Relaxed structures: C

Biaxial strain was applied to pure C in the (0001) plane. Positive strain is tensile. The atoms and the rest of the lattice relaxed, so that the only stress is the imposed one.

C (P63/mmc), +2% biaxial strain in the (0001) plane, relaxed in rev-vdW-DF2 (Quantum ESPRESSO):
{"group": "P6_3/mmc", "cell": {"a": 2.518, "c": 6.649}, "sites": [["C", "2b", 0, 0, 0.25], ["C", "2c", "1/3", "2/3", 0.25]]}

C (P63/mmc), +2% biaxial strain in the (0001) plane, other dimensions held, relaxed in rev-vdW-DF2 (Quantum ESPRESSO):
{"group": "P6_3/mmc", "cell": {"a": 2.518, "c": 6.622}, "sites": [["C", "2b", 0, 0, 0.25], ["C", "2c", "1/3", "2/3", 0.25]]}
